Relaxed structures: PtSn

Hydrostatic pressure was applied to PtSn. The atoms and the lattice relaxed at each pressure.

PtSn (P63/mmc), relaxed in LAK (VASP):
{"group": "P6_3/mmc", "cell": {"a": 4.189, "c": 5.551}, "sites": [["Pt", "2a", 0, 0, 0], ["Sn", "2c", "1/3", "2/3", 0.25]]}

PtSn (P63/mmc), relaxed in optB88-vdW (CP2K):
{"group": "P6_3/mmc", "cell": {"a": 4.228, "c": 5.554}, "sites": [["Pt", "2a", 0, 0, 0], ["Sn", "2c", "1/3", "2/3", 0.25]]}

PtSn (P63/mmc), at 2 GPa, relaxed in PBEsol (VASP):
{"group": "P6_3/mmc", "cell": {"a": 4.104, "c": 5.425}, "sites": [["Pt", "2a", 0, 0, 0], ["Sn", "2c", "1/3", "2/3", 0.25]]}

PtSn (P63/mmc), at 2 GPa, relaxed in LDA (Quantum ESPRESSO):
{"group": "P6_3/mmc", "cell": {"a": 4.069, "c": 5.388}, "sites": [["Pt", "2a", 0, 0, 0], ["Sn", "2c", "1/3", "2/3", 0.25]]}

PtSn (P63/mmc), at 2 GPa, relaxed in LAK (VASP):
{"group": "P6_3/mmc", "cell": {"a": 4.164, "c": 5.527}, "sites": [["Pt", "2a", 0, 0, 0], ["Sn", "2c", "1/3", "2/3", 0.25]]}

PtSn (P63/mmc), at 2 GPa, relaxed in optB88-vdW (CP2K):
{"group": "P6_3/mmc", "cell": {"a": 4.201, "c": 5.532}, "sites": [["Pt", "2a", 0, 0, 0], ["Sn", "2c", "1/3", "2/3", 0.25]]}

PtSn (P63/mmc), at 4 GPa, relaxed in PBEsol (VASP):
{"group": "P6_3/mmc", "cell": {"a": 4.085, "c": 5.409}, "sites": [["Pt", "2a", 0, 0, 0], ["Sn", "2c", "1/3", "2/3", 0.25]]}

PtSn (P63/mmc), at 4 GPa, relaxed in LDA (Quantum ESPRESSO):
{"group": "P6_3/mmc", "cell": {"a": 4.051, "c": 5.373}, "sites": [["Pt", "2a", 0, 0, 0], ["Sn", "2c", "1/3", "2/3", 0.25]]}

PtSn (P63/mmc), at 4 GPa, relaxed in LAK (VASP):
{"group": "P6_3/mmc", "cell": {"a": 4.142, "c": 5.505}, "sites": [["Pt", "2a", 0, 0, 0], ["Sn", "2c", "1/3", "2/3", 0.25]]}

PtSn (P63/mmc), at 4 GPa, relaxed in optB88-vdW (CP2K):
{"group": "P6_3/mmc", "cell": {"a": 4.177, "c": 5.512}, "sites": [["Pt", "2a", 0, 0, 0], ["Sn", "2c", "1/3", "2/3", 0.25]]}

PtSn (P63/mmc), at 6 GPa, relaxed in PBEsol (VASP):
{"group": "P6_3/mmc", "cell": {"a": 4.066, "c": 5.393}, "sites": [["Pt", "2a", 0, 0, 0], ["Sn", "2c", "1/3", "2/3", 0.25]]}

PtSn (P63/mmc), at 6 GPa, relaxed in LDA (Quantum ESPRESSO):
{"group": "P6_3/mmc", "cell": {"a": 4.034, "c": 5.359}, "sites": [["Pt", "2a", 0, 0, 0], ["Sn", "2c", "1/3", "2/3", 0.25]]}

PtSn (P63/mmc), at 6 GPa, relaxed in LAK (VASP):
{"group": "P6_3/mmc", "cell": {"a": 4.121, "c": 5.485}, "sites": [["Pt", "2a", 0, 0, 0], ["Sn", "2c", "1/3", "2/3", 0.25]]}

PtSn (P63/mmc), at 6 GPa, relaxed in optB88-vdW (CP2K):
{"group": "P6_3/mmc", "cell": {"a": 4.154, "c": 5.494}, "sites": [["Pt", "2a", 0, 0, 0], ["Sn", "2c", "1/3", "2/3", 0.25]]}
